Relaxed structures from a DFT study of K on Mg's site in MgO (Fm-3m)

They can include metastable forms and reference structures, such as a clean host or a free molecule. Learned potentials proposed many of the starting structures, and made any amorphous part.

A periodic cell (KMg38O39, charge -1), relaxed in r2SCAN:
78
Lattice="-6.306 4.204 6.306 -6.306 -6.306 4.204 6.306 4.204 6.306" pbc="T T T"
O -2.101 -2.102 2.094
Mg -2.107 0 2.101
O 0.001 0.001 2.308
Mg -4.196 -4.203 4.197
O -4.187 -2.086 4.192
Mg -2.103 -2.093 4.194
Mg -4.202 0.003 4.21
O -2.118 0.006 4.218
Mg 0.002 0.01 4.25
O -4.202 2.103 4.201
Mg -2.097 2.101 4.206
O 0.001 2.124 4.218
Mg 2.099 2.1 4.206
Mg -6.306 -4.205 6.301
O -4.203 -4.209 6.3
O -6.305 -2.095 6.31
Mg -4.201 -2.108 6.291
O -2.118 -2.112 6.284
Mg -6.306 -0.052 6.313
O -4.186 -0.019 6.309
Mg -2.103 -0.012 6.306
O 0.001 0.007 6.293
O -6.304 1.892 6.305
Mg -4.197 2.097 6.303
O -2.08 2.079 6.306
Mg 0.001 2.092 6.304
O 2.083 2.079 6.307
Mg -2.049 4.202 6.302
O 3.992 4.201 6.3
O -8.387 -2.108 8.382
Mg -6.305 -2.107 8.395
O -4.223 -2.109 8.382
Mg -2.106 -2.107 8.401
Mg -8.402 -0.008 8.404
O -6.305 -0.02 8.428
Mg -4.208 -0.008 8.404
O -2.102 -0.004 8.406
Mg 0.001 -0.002 8.402
Mg -6.305 2.1 8.405
O -4.202 2.102 8.4
Mg -2.097 2.105 8.403
O 0.001 2.118 8.379
Mg 2.099 2.106 8.403
Mg -4.197 4.204 8.406
O -2.081 4.207 8.425
Mg 0.001 4.205 8.412
O 2.083 4.207 8.425
O -10.298 -2.104 10.505
O -6.305 -2.103 10.505
Mg -4.256 -2.103 10.506
O -8.386 0.02 10.501
Mg -6.305 0.007 10.503
O -4.223 0.019 10.501
Mg -2.106 0.001 10.503
O 0.001 0.207 10.503
O -6.305 2.091 10.515
Mg -4.201 2.111 10.501
O -2.119 2.119 10.498
Mg 0 2.15 10.494
O -4.186 4.21 10.524
Mg -2.103 4.207 10.516
O 0.001 4.193 10.497
O -2.101 6.307 10.507
Mg 0.001 6.303 10.505
Mg -8.403 -0.002 12.601
O -6.305 -0.026 12.589
Mg -4.207 -0.002 12.602
O -2.102 -0.006 12.606
Mg -6.304 2.088 12.557
O -4.185 2.093 12.589
Mg -2.103 2.095 12.597
Mg -4.201 4.192 12.613
O -2.118 4.184 12.616
Mg -2.106 6.302 12.609
K 0.001 8.406 12.608
O -6.305 2.097 14.5
Mg -4.197 2.098 14.707
O -4.202 4.201 14.713

A periodic cell (KMg38O39, charge +1), relaxed in r2SCAN:
78
Lattice="-6.306 4.204 6.306 -6.306 -6.306 4.204 6.306 4.204 6.306" pbc="T T T"
O -2.1 -2.101 2.094
Mg -2.118 -0.002 2.11
O 0.002 -0.005 2.303
Mg -4.19 -4.189 4.196
O -4.184 -2.085 4.195
Mg -2.099 -2.096 4.192
Mg -4.202 0.002 4.208
O -2.115 0.003 4.216
O -4.204 2.105 4.203
Mg -2.095 2.101 4.207
O 0.002 2.116 4.223
Mg 2.1 2.102 4.207
Mg 0.001 0.01 4.261
Mg -6.304 -4.191 6.316
O -4.205 -4.212 6.298
O -6.305 -2.098 6.317
Mg -4.202 -2.109 6.293
O -2.114 -2.108 6.284
Mg -6.307 -0.064 6.307
O -4.186 -0.021 6.305
Mg -2.1 -0.01 6.308
O 0 0.006 6.301
O -6.304 1.884 6.304
Mg -4.188 2.084 6.306
O -2.081 2.084 6.308
Mg 0.002 2.096 6.307
O 2.084 2.083 6.307
O -3.989 4.202 6.302
O 0.002 4.201 6.302
Mg 2.038 4.202 6.303
O -8.39 -2.109 8.387
Mg -6.305 -2.111 8.4
O -4.221 -2.108 8.388
Mg -2.119 -2.102 8.389
Mg -8.404 -0.008 8.403
O -6.305 -0.024 8.42
Mg -4.206 -0.007 8.403
O -2.1 -0.003 8.408
Mg 0.001 0.014 8.399
Mg -6.304 2.083 8.408
O -4.203 2.104 8.399
Mg -2.098 2.108 8.404
O 0 2.121 8.386
Mg 2.1 2.106 8.403
Mg -4.184 4.202 8.418
O -2.083 4.209 8.419
Mg 0.002 4.209 8.408
O 2.086 4.207 8.42
Mg -8.34 -2.103 10.505
O -2.313 -2.104 10.504
O -8.389 0.015 10.501
Mg -6.307 0 10.5
O -4.224 0.014 10.499
Mg -2.117 0.015 10.502
O -0.001 0.214 10.503
O -6.304 2.092 10.506
Mg -4.204 2.108 10.498
O -2.118 2.119 10.501
Mg 0.002 2.161 10.5
O -4.19 4.208 10.523
Mg -2.102 4.208 10.514
O 0.001 4.196 10.49
O -2.098 6.312 10.511
Mg 0.002 6.29 10.492
Mg -6.305 2.088 12.545
Mg -8.403 -0.001 12.602
O -6.305 -0.017 12.585
Mg -4.207 -0.003 12.6
O -2.098 -0.008 12.604
O -4.191 2.095 12.59
Mg -2.103 2.095 12.6
Mg -4.204 4.194 12.616
O -2.12 4.183 12.611
Mg -2.116 6.287 12.613
O -6.306 2.103 14.503
Mg -4.186 2.098 14.696
O -4.203 4.198 14.715
K -6.305 2.102 16.813

A periodic cell (KMg38O39, atomic moments summing to 0.9 μB), relaxed in r2SCAN:
78
Lattice="-6.306 4.204 6.306 -6.306 -6.306 4.204 6.306 4.204 6.306" pbc="T T T"
O -2.104 -2.102 2.087
Mg -2.12 -0.002 2.102
O -0.002 -0.002 2.29
Mg -4.197 -4.194 4.193
O -4.188 -2.086 4.191
Mg -2.105 -2.098 4.186
Mg -4.204 0.001 4.204
O -2.116 0.002 4.211
O -4.208 2.103 4.199
Mg -2.1 2.099 4.201
O -0.001 2.115 4.211
Mg 2.097 2.099 4.2
Mg -0.003 0.01 4.251
Mg -6.308 -4.194 6.3
O -4.208 -4.213 6.294
O -6.308 -2.098 6.308
Mg -4.204 -2.111 6.288
O -2.115 -2.111 6.281
Mg -6.309 -0.058 6.307
O -4.189 -0.023 6.302
Mg -2.105 -0.012 6.304
O -0.002 0.001 6.294
O -6.308 1.894 6.301
Mg -4.196 2.085 6.3
O -2.086 2.081 6.301
Mg -0.002 2.094 6.3
O 2.082 2.08 6.301
O -8.394 -2.11 8.382
Mg -6.308 -2.108 8.394
O -4.222 -2.11 8.382
Mg -2.119 -2.106 8.391
Mg -8.406 -0.009 8.4
O -6.308 -0.02 8.42
Mg -4.21 -0.008 8.399
O -2.104 -0.008 8.404
Mg -0.003 0.007 8.397
Mg -6.308 2.088 8.401
O -4.207 2.102 8.394
Mg -2.101 2.104 8.398
O -0.002 2.114 8.379
Mg 2.096 2.103 8.4
Mg -4.192 4.202 8.408
O -2.089 4.204 8.416
Mg -0.003 4.202 8.405
O 2.083 4.204 8.417
O -10.309 -2.106 10.502
Mg -8.349 -2.105 10.501
O -6.307 -2.106 10.501
Mg -4.265 -2.106 10.502
O -2.308 -2.105 10.502
K -0.006 -2.104 10.502
O -8.393 0.014 10.497
Mg -6.309 0 10.498
O -4.224 0.014 10.496
Mg -2.114 0.008 10.499
O -0.003 0.202 10.497
O -6.308 2.093 10.504
Mg -4.206 2.107 10.493
O -2.122 2.117 10.496
Mg -0.002 2.154 10.492
O -4.196 4.205 10.517
Mg -2.106 4.206 10.51
O -0.002 4.193 10.49
O -2.104 6.308 10.505
Mg -0.003 6.288 10.498
Mg -6.308 2.084 12.546
Mg -8.406 -0.005 12.598
O -6.308 -0.022 12.587
Mg -4.21 -0.005 12.597
O -2.102 -0.009 12.6
O -4.195 2.093 12.586
Mg -2.106 2.093 12.595
Mg -4.206 4.192 12.611
O -2.123 4.182 12.608
Mg -2.114 6.289 12.605
O -6.309 2.097 14.507
Mg -4.191 2.096 14.695
O -4.207 4.196 14.711

A periodic cell (KMg79O80, charge -1), relaxed in r2SCAN:
160
Lattice="-4.204 8.408 8.408 -8.408 8.408 -4.204 -4.204 -8.408 8.408" pbc="T T T"
O -4.204 4.204 -2.102
Mg -8.409 6.301 -2.098
O -6.306 6.304 -2.1
O -8.411 8.408 -1.882
K 0 0 0
O -4.231 2.125 -0.004
Mg -2.106 2.107 -0.001
Mg -8.411 4.201 0.006
O -6.309 4.208 0.001
Mg -4.21 4.207 -0.003
Mg -10.508 6.309 0.001
O -8.412 6.283 0.027
Mg -6.314 6.31 0.002
Mg -10.508 10.507 0.001
Mg -8.413 8.408 0.056
Mg -6.306 0 2.102
O -4.231 0 2.121
Mg -2.108 0 2.103
O -10.508 2.104 2.102
Mg -8.406 2.098 2.11
O -6.306 2.105 2.102
Mg -4.206 2.099 2.094
O -2.104 2.103 2.102
Mg -10.514 4.206 2.106
O -8.407 4.2 2.105
Mg -6.306 4.204 2.102
O -4.205 4.2 2.099
O -10.511 6.309 2.105
Mg -8.408 6.297 2.107
O -6.306 6.303 2.102
Mg -10.52 8.408 2.104
O -8.415 8.408 2.108
Mg -6.306 8.408 2.102
O -10.511 10.507 2.105
Mg -8.408 10.519 2.107
Mg -10.513 12.61 2.106
O -2.102 -4.204 4.204
Mg -6.301 -2.111 4.204
O -4.206 -2.101 4.198
O -10.29 0 4.207
Mg -8.352 0 4.209
O -6.3 0 4.211
Mg -4.209 0 4.203
O -2.13 0 4.228
Mg -10.506 2.107 4.205
O -8.381 2.125 4.208
Mg -6.301 2.111 4.204
O -4.206 2.101 4.198
O -10.487 4.231 4.205
Mg -8.402 4.207 4.207
O -6.303 4.208 4.203
Mg -4.201 4.201 4.198
O -2.102 4.204 4.204
Mg -10.501 6.31 4.204
O -8.402 6.307 4.202
Mg -6.298 6.309 4.202
O -4.2 6.283 4.177
O -10.513 8.408 4.197
Mg -8.407 8.408 4.199
O -6.324 8.408 4.177
Mg -10.501 10.506 4.204
O -8.402 10.509 4.202
O -10.487 12.585 4.205
Mg -6.302 -4.202 6.309
O -4.203 -4.177 6.283
Mg -8.407 -2.099 6.304
O -6.303 -2.099 6.307
Mg -4.204 -2.098 6.297
Mg -10.509 0 6.312
O -8.384 0 6.334
Mg -6.304 0 6.316
O -4.211 0 6.31
Mg -12.613 2.107 6.31
O -10.51 2.103 6.308
Mg -8.407 2.099 6.304
O -6.303 2.099 6.308
Mg -4.204 2.098 6.297
O -12.613 4.231 6.329
Mg -10.514 4.206 6.302
O -8.408 4.204 6.306
Mg -6.302 4.202 6.31
O -4.203 4.177 6.283
Mg -12.612 6.31 6.315
O -10.513 6.309 6.305
Mg -8.409 6.309 6.308
O -6.306 6.304 6.304
Mg -4.203 6.301 6.302
O -12.605 8.408 6.302
Mg -10.512 8.408 6.296
O -8.432 8.408 6.279
Mg -6.307 8.408 6.301
Mg -12.612 10.506 6.315
O -10.513 10.507 6.305
Mg -8.409 10.507 6.308
O -12.613 12.585 6.329
Mg -10.514 12.61 6.303
O -4.204 -6.086 8.408
O -6.33 -4.177 8.407
Mg -4.204 -4.148 8.408
O -8.414 -2.101 8.41
Mg -6.315 -2.098 8.408
O -4.204 -2.089 8.408
O -10.492 0 8.435
Mg -8.409 0 8.413
O -6.303 0 8.415
Mg -4.204 0 8.408
O -12.616 2.125 8.435
Mg -10.518 2.098 8.41
O -8.414 2.101 8.41
Mg -6.315 2.098 8.408
O -4.204 2.089 8.408
Mg -4.204 4.148 8.408
Mg -12.615 4.207 8.414
O -10.513 4.2 8.409
Mg -8.414 4.201 8.405
O -6.329 4.177 8.407
O -4.204 6.086 8.408
O -12.61 6.307 8.414
Mg -10.515 6.297 8.408
O -8.435 6.283 8.404
Mg -6.31 6.301 8.407
O -14.686 8.408 8.384
Mg -12.607 8.408 8.409
O -10.516 8.408 8.401
Mg -8.463 8.408 8.403
O -6.526 8.408 8.405
O -12.61 10.509 8.414
Mg -10.515 10.519 8.408
Mg -6.303 -4.202 10.506
Mg -8.408 -2.111 10.505
O -6.305 -2.099 10.507
O -8.401 0 10.504
Mg -6.296 0 10.509
O -10.51 2.105 10.51
Mg -8.408 2.111 10.505
O -6.305 2.099 10.507
O -12.611 4.208 10.513
Mg -10.51 4.204 10.51
O -8.409 4.208 10.507
Mg -6.302 4.202 10.506
O -14.712 6.304 10.51
Mg -12.61 6.309 10.518
O -10.51 6.303 10.51
Mg -8.41 6.31 10.502
O -6.308 6.304 10.51
Mg -14.708 8.408 10.509
O -12.585 8.408 10.491
Mg -6.308 -2.099 12.611
Mg -8.403 0 12.557
Mg -10.502 2.098 12.61
O -8.404 2.125 12.585
Mg -6.308 2.099 12.611
Mg -12.606 4.201 12.615
O -10.507 4.2 12.611
Mg -8.405 4.207 12.606
Mg -14.71 6.301 12.613
O -12.585 6.283 12.616
O -8.405 0 14.494
O -10.51 2.104 14.712
Mg -8.407 2.107 14.71

A periodic cell (KMg38O39, charge -1), relaxed in HSE06:
78
Lattice="-6.306 4.204 6.306 -6.306 -6.306 4.204 6.306 4.204 6.306" pbc="T T T"
O -2.102 -2.1 2.095
Mg -2.109 0.001 2.104
O 0.001 0.002 2.313
Mg -4.196 -4.2 4.196
O -4.181 -2.083 4.192
Mg -2.1 -2.094 4.195
Mg -4.203 0.003 4.21
O -2.122 0.005 4.22
Mg 0.001 0.009 4.248
O -4.202 2.104 4.203
Mg -2.095 2.1 4.206
O 0.001 2.125 4.219
Mg 2.097 2.101 4.205
Mg -6.304 -4.201 6.304
O -4.202 -4.21 6.297
O -6.306 -2.092 6.314
Mg -4.203 -2.11 6.292
O -2.122 -2.111 6.281
Mg -6.305 -0.051 6.312
O -4.182 -0.023 6.309
Mg -2.101 -0.012 6.307
O 0.001 0.01 6.289
O -6.305 1.884 6.305
Mg -4.196 2.094 6.305
O -2.081 2.078 6.306
Mg 0.001 2.094 6.305
O 2.082 2.077 6.306
O 0.002 4.202 6.302
O -8.387 -2.109 8.381
Mg -6.305 -2.107 8.398
O -4.224 -2.108 8.381
Mg -2.11 -2.106 8.397
Mg -8.401 -0.008 8.403
O -6.305 -0.021 8.428
Mg -4.208 -0.008 8.404
O -2.102 -0.004 8.408
Mg 0.001 0 8.398
Mg -6.305 2.098 8.408
O -4.202 2.104 8.4
Mg -2.095 2.107 8.403
O 0.001 2.119 8.38
Mg 2.097 2.106 8.402
Mg -4.195 4.205 8.409
O -2.081 4.207 8.426
Mg 0.001 4.205 8.41
O 2.083 4.207 8.427
O -10.287 -2.104 10.505
Mg -8.351 -2.104 10.505
Mg -4.257 -2.104 10.506
O -2.321 -2.104 10.505
O -8.388 0.021 10.501
Mg -6.306 0.003 10.503
O -4.224 0.021 10.501
Mg -2.109 0.004 10.503
O 0 0.214 10.502
O -6.304 2.088 10.517
Mg -4.202 2.11 10.5
O -2.121 2.121 10.498
Mg 0.002 2.149 10.495
O -4.182 4.209 10.526
Mg -2.101 4.208 10.515
O 0.002 4.191 10.494
O -2.102 6.308 10.509
Mg 0 6.3 10.503
Mg -8.401 -0.002 12.602
O -6.304 -0.026 12.589
Mg -4.208 -0.003 12.602
O -2.101 -0.006 12.604
Mg -6.306 2.089 12.559
O -4.183 2.093 12.587
Mg -2.101 2.095 12.598
Mg -4.202 4.192 12.613
O -2.121 4.182 12.614
Mg -2.11 6.298 12.611
O -6.305 2.096 14.493
Mg -4.196 2.097 14.704
O -4.202 4.198 14.713
K -6.305 2.102 16.812

A periodic cell (KMg38O39, net moment 1 μB), relaxed in HSE06:
78
Lattice="-6.306 4.204 6.306 -6.306 -6.306 4.204 6.306 4.204 6.306" pbc="T T T"
O -2.093 -2.094 2.087
Mg -2.089 0.002 2.191
O -0.003 0.001 2.312
Mg -4.207 -4.183 4.194
O -4.182 -2.078 4.186
Mg -2.1 -2.102 4.199
Mg -4.203 0.003 4.216
O -2.118 0.008 4.23
O -4.203 2.099 4.199
Mg -2.098 2.11 4.214
O 0.006 2.132 4.225
Mg 2.106 2.101 4.205
Mg 0.011 0.014 4.255
Mg -6.301 -4.197 6.312
O -4.203 -4.205 6.301
O -6.299 -2.095 6.321
Mg -4.203 -2.109 6.284
O -2.118 -2.114 6.27
Mg -6.295 -0.058 6.316
O -4.182 -0.028 6.314
Mg -2.1 -0.003 6.301
O 0.008 0.018 6.292
O -6.309 1.885 6.304
Mg -4.207 2.078 6.306
O -2.096 2.088 6.307
Mg -0.009 2.094 6.303
O 2.116 2.114 6.306
Mg 1.977 4.201 6.301
Mg -2.089 -2.107 8.309
O -8.402 -2.11 8.391
Mg -6.315 -2.106 8.397
O -4.189 -2.109 8.417
Mg -8.405 -0.017 8.413
O -6.3 -0.028 8.435
Mg -4.2 -0.008 8.403
O -2.093 -0.011 8.412
Mg 0.006 0.009 8.393
Mg -6.3 2.089 8.412
O -4.203 2.1 8.404
Mg -2.098 2.115 8.393
O 0.006 2.126 8.371
Mg 2.106 2.106 8.402
Mg -4.207 4.207 8.425
O -2.096 4.209 8.415
Mg -0.009 4.204 8.409
O 2.117 4.207 8.389
O -10.353 -2.104 10.505
Mg -8.373 -2.104 10.505
O -6.323 -2.104 10.505
O -2.25 -2.102 10.505
K -0.025 -2.104 10.505
O -8.402 0.01 10.498
Mg -6.315 0.003 10.503
O -4.189 -0.017 10.499
Mg -2.089 0.092 10.501
O -0.003 0.213 10.502
O -6.298 2.08 10.514
Mg -4.203 2.117 10.5
O -2.118 2.131 10.495
Mg 0.011 2.156 10.489
O -4.182 4.215 10.531
Mg -2.1 4.202 10.507
O 0.007 4.193 10.485
O -2.093 6.314 10.515
Mg 0.006 6.295 10.494
Mg -8.404 -0.012 12.592
O -6.3 -0.034 12.581
Mg -4.2 -0.003 12.601
O -2.093 -0.011 12.598
Mg -6.295 2.084 12.551
O -4.182 2.087 12.581
Mg -2.1 2.1 12.605
Mg -4.203 4.185 12.612
O -2.118 4.171 12.617
Mg -2.09 6.211 12.611
O -6.309 2.097 14.494
Mg -4.207 2.095 14.686
O -4.203 4.202 14.707

A periodic cell (KMg38O39, net moment 1 μB), relaxed in DD-RSH-CAM:
78
Lattice="-6.306 4.204 6.306 -6.306 -6.306 4.204 6.306 4.204 6.306" pbc="T T T"
O -2.107 -2.101 2.082
Mg -2.116 0.003 2.09
O -0.002 0.002 2.266
Mg -4.187 -4.196 4.195
O -4.175 -2.09 4.192
Mg -2.109 -2.096 4.178
Mg -4.189 -0.014 4.208
O -2.113 -0.002 4.213
Mg -0.002 0.013 4.214
O -4.215 2.11 4.206
Mg -2.085 2.085 4.204
O -0.002 2.111 4.216
Mg 2.081 2.085 4.204
Mg -6.308 -4.201 6.294
O -4.202 -4.206 6.296
O -6.308 -2.102 6.306
Mg -4.213 -2.108 6.283
O -2.079 -2.113 6.316
Mg -6.308 -0.062 6.317
O -4.179 -0.029 6.305
Mg -2.103 -0.014 6.308
O -0.002 -0.038 6.313
O -6.309 1.878 6.284
Mg -4.185 2.085 6.3
O -2.074 2.071 6.305
Mg -0.002 2.101 6.294
O 2.069 2.071 6.304
Mg -2.047 4.204 6.31
Mg 2.043 4.204 6.31
O -8.371 -2.112 8.376
Mg -6.308 -2.11 8.391
O -4.246 -2.112 8.376
Mg -2.236 -2.108 8.411
Mg -8.393 0 8.398
O -6.308 -0.02 8.416
Mg -4.223 0 8.398
O -2.095 -0.016 8.409
Mg -0.002 0.12 8.41
Mg -6.308 2.094 8.388
O -4.204 2.102 8.388
Mg -2.109 2.117 8.399
O -0.002 2.132 8.373
Mg 2.104 2.117 8.399
Mg -4.195 4.207 8.396
O -2.083 4.212 8.427
Mg -0.002 4.198 8.405
O 2.078 4.212 8.427
O -10.292 -2.105 10.488
O -6.308 -2.096 10.51
O -2.324 -2.105 10.489
O -8.381 0.027 10.5
Mg -6.309 -0.003 10.482
O -4.236 0.027 10.5
Mg -2.125 0.008 10.501
O -0.003 0.213 10.487
O -6.308 2.091 10.479
Mg -4.202 2.108 10.484
O -2.136 2.114 10.498
Mg -0.002 2.149 10.503
O -4.197 4.202 10.518
Mg -2.122 4.19 10.514
O -0.002 4.172 10.489
Mg -0.002 6.178 10.514
O -2.096 6.314 10.512
Mg -6.308 2.085 12.435
Mg -8.406 -0.003 12.605
O -6.308 0.013 12.619
Mg -4.21 -0.003 12.605
O -2.108 -0.002 12.602
O -4.232 2.091 12.621
Mg -2.098 2.096 12.589
Mg -4.208 4.19 12.614
O -2.132 4.175 12.611
Mg -2.126 6.288 12.606
O -6.309 2.105 14.553
Mg -4.075 2.096 14.717
O -4.215 4.188 14.716
K -6.308 2.097 16.782

A periodic cell (KMg38O39, charge -1), relaxed in DD-RSH-CAM:
78
Lattice="-6.306 4.204 6.306 -6.306 -6.306 4.204 6.306 4.204 6.306" pbc="T T T"
O -2.102 -2.1 2.095
Mg -2.111 0.002 2.106
O 0.001 0.003 2.319
Mg -4.193 -4.197 4.195
O -4.18 -2.082 4.192
Mg -2.1 -2.094 4.196
Mg -4.202 0.003 4.21
O -2.123 0.005 4.222
Mg 0.001 0.009 4.244
O -4.202 2.103 4.204
Mg -2.095 2.1 4.206
O 0.001 2.126 4.221
Mg 2.096 2.1 4.205
Mg -6.304 -4.196 6.305
O -4.201 -4.21 6.297
O -6.306 -2.086 6.315
Mg -4.203 -2.109 6.292
O -2.123 -2.111 6.279
Mg -6.305 -0.046 6.312
O -4.181 -0.024 6.309
Mg -2.101 -0.012 6.306
O 0.001 0.011 6.283
O -6.305 1.877 6.306
Mg -4.193 2.091 6.306
O -2.079 2.076 6.307
Mg 0.001 2.094 6.305
O 2.08 2.076 6.306
O 0.002 4.202 6.302
O -8.385 -2.109 8.38
Mg -6.306 -2.107 8.398
O -4.226 -2.109 8.38
Mg -2.112 -2.107 8.395
Mg -8.4 -0.008 8.403
O -6.305 -0.022 8.429
Mg -4.209 -0.008 8.404
O -2.102 -0.005 8.407
Mg 0.001 0.002 8.393
Mg -6.305 2.096 8.413
O -4.202 2.104 8.401
Mg -2.095 2.107 8.403
O 0.001 2.121 8.378
Mg 2.096 2.106 8.403
Mg -4.192 4.206 8.412
O -2.079 4.208 8.427
Mg 0.001 4.205 8.41
O 2.081 4.207 8.428
O -10.279 -2.104 10.505
Mg -8.352 -2.104 10.505
Mg -4.256 -2.104 10.506
O -2.329 -2.104 10.505
O -8.385 0.022 10.5
Mg -6.306 0.004 10.503
O -4.226 0.022 10.501
Mg -2.112 0.006 10.502
O 0 0.221 10.5
O -6.303 2.087 10.523
Mg -4.201 2.11 10.501
O -2.122 2.122 10.498
Mg 0.002 2.145 10.495
O -4.181 4.209 10.527
Mg -2.101 4.207 10.515
O 0.002 4.185 10.493
O -2.102 6.308 10.51
Mg 0 6.295 10.502
Mg -8.4 -0.001 12.602
O -6.304 -0.028 12.587
Mg -4.209 -0.002 12.602
O -2.102 -0.005 12.604
Mg -6.306 2.089 12.563
O -4.182 2.093 12.585
Mg -2.102 2.095 12.598
Mg -4.202 4.192 12.612
O -2.123 4.18 12.614
Mg -2.113 6.296 12.612
O -6.305 2.095 14.487
Mg -4.193 2.096 14.701
O -4.202 4.197 14.713
K -6.305 2.101 16.812

A periodic cell (KMg38O39, net moment 1 μB), relaxed in DD-RSH-CAM:
78
Lattice="-6.306 4.204 6.306 -6.306 -6.306 4.204 6.306 4.204 6.306" pbc="T T T"
O -2.092 -2.093 2.083
Mg -2.089 0.001 2.219
O -0.006 0.003 2.314
Mg -4.201 -4.191 4.192
O -4.181 -2.076 4.185
Mg -2.102 -2.107 4.199
Mg -4.205 0.004 4.217
O -2.12 0.009 4.236
Mg 0.017 0.014 4.25
O -4.205 2.097 4.2
Mg -2.099 2.115 4.217
O 0.005 2.133 4.228
Mg 2.108 2.103 4.207
Mg -6.302 -4.191 6.314
O -4.204 -4.203 6.3
O -6.298 -2.088 6.321
Mg -4.205 -2.11 6.283
O -2.12 -2.115 6.264
Mg -6.29 -0.053 6.317
O -4.181 -0.03 6.315
Mg -2.102 0.001 6.3
O 0.009 0.018 6.285
O -6.312 1.883 6.306
Mg -4.201 2.085 6.308
O -2.09 2.083 6.307
Mg -0.01 2.091 6.304
O 2.12 2.121 6.306
Mg -2.089 -2.107 8.28
O -8.396 -2.11 8.385
Mg -6.316 -2.107 8.394
O -4.186 -2.109 8.424
Mg -8.405 -0.02 8.418
O -6.301 -0.031 8.436
Mg -4.198 -0.01 8.406
O -2.092 -0.012 8.415
Mg 0.004 0.011 8.388
Mg -6.302 2.087 8.418
O -4.204 2.101 8.406
Mg -2.099 2.118 8.388
O 0.005 2.129 8.37
Mg 2.107 2.108 8.4
Mg -4.201 4.209 8.418
O -2.09 4.208 8.42
Mg -0.01 4.205 8.413
O 2.121 4.207 8.382
O -10.334 -2.104 10.505
Mg -8.382 -2.104 10.505
O -6.335 -2.104 10.505
Mg -4.366 -2.104 10.505
O -2.249 -2.102 10.504
K -0.031 -2.104 10.505
O -8.396 0.016 10.499
Mg -6.316 0.007 10.502
O -4.185 -0.023 10.5
Mg -2.089 0.12 10.502
O -0.006 0.215 10.5
O -6.297 2.08 10.52
Mg -4.205 2.118 10.499
O -2.12 2.137 10.494
Mg 0.016 2.151 10.489
O -4.181 4.216 10.533
Mg -2.102 4.201 10.502
O 0.009 4.186 10.485
O -2.092 6.317 10.515
Mg 0.004 6.289 10.492
Mg -8.405 -0.017 12.588
O -6.301 -0.035 12.578
Mg -4.198 -0.005 12.599
O -2.092 -0.015 12.596
Mg -6.29 2.084 12.556
O -4.181 2.086 12.579
Mg -2.102 2.101 12.61
Mg -4.205 4.184 12.613
O -2.12 4.165 12.618
Mg -2.089 6.181 12.609
O -6.312 2.095 14.492
Mg -4.201 2.093 14.694
O -4.204 4.201 14.706

A periodic cell (KMg38O39, net moment 1 μB), relaxed in HSE06:
78
Lattice="-6.306 4.204 6.306 -6.306 -6.306 4.204 6.306 4.204 6.306" pbc="T T T"
O -2.103 -2.101 2.084
Mg -2.13 0 2.084
O -0.003 -0.002 2.243
Mg -4.19 -4.199 4.196
O -4.177 -2.088 4.194
Mg -2.107 -2.097 4.179
Mg -4.193 -0.007 4.207
O -2.105 -0.001 4.206
Mg -0.002 0.01 4.23
O -4.211 2.108 4.202
Mg -2.093 2.09 4.203
O -0.002 2.103 4.211
Mg 2.088 2.09 4.203
Mg -6.308 -4.19 6.288
O -4.205 -4.211 6.297
O -6.309 -2.102 6.305
Mg -4.211 -2.11 6.286
O -2.086 -2.111 6.309
Mg -6.309 -0.063 6.313
O -4.181 -0.027 6.303
Mg -2.105 -0.012 6.311
O -0.003 -0.03 6.315
O -6.308 1.883 6.286
Mg -4.191 2.088 6.298
O -2.076 2.074 6.302
Mg -0.002 2.101 6.299
O 2.071 2.074 6.302
Mg -2.046 4.204 6.306
Mg 2.042 4.204 6.306
O -8.377 -2.114 8.376
Mg -6.309 -2.111 8.391
O -4.24 -2.114 8.376
Mg -2.197 -2.106 8.413
Mg -8.399 -0.005 8.397
O -6.308 -0.022 8.416
Mg -4.217 -0.005 8.397
O -2.099 -0.011 8.41
Mg -0.002 0.084 8.418
Mg -6.308 2.08 8.38
O -4.208 2.103 8.39
Mg -2.106 2.11 8.399
O -0.002 2.128 8.376
Mg 2.101 2.11 8.399
Mg -4.182 4.205 8.39
O -2.081 4.209 8.424
Mg -0.003 4.201 8.407
O 2.076 4.209 8.424
O -10.299 -2.105 10.495
O -6.308 -2.099 10.508
O -2.317 -2.105 10.495
O -8.383 0.025 10.5
Mg -6.309 -0.001 10.485
O -4.234 0.025 10.5
Mg -2.121 0.005 10.502
O -0.003 0.207 10.496
O -6.308 2.1 10.479
Mg -4.204 2.107 10.485
O -2.134 2.116 10.5
Mg -0.002 2.151 10.5
O -4.205 4.203 10.512
Mg -2.117 4.197 10.514
O -0.002 4.18 10.491
Mg -0.002 6.218 10.512
O -2.1 6.312 10.508
Mg -6.309 2.085 12.479
Mg -8.406 -0.004 12.604
O -6.308 0.008 12.612
Mg -4.21 -0.004 12.604
O -2.105 -0.007 12.603
O -4.225 2.093 12.615
Mg -2.1 2.094 12.592
Mg -4.206 4.192 12.617
O -2.13 4.177 12.609
Mg -2.12 6.292 12.604
O -6.309 2.11 14.548
Mg -4.114 2.098 14.719
O -4.211 4.192 14.716
K -6.308 2.097 16.783
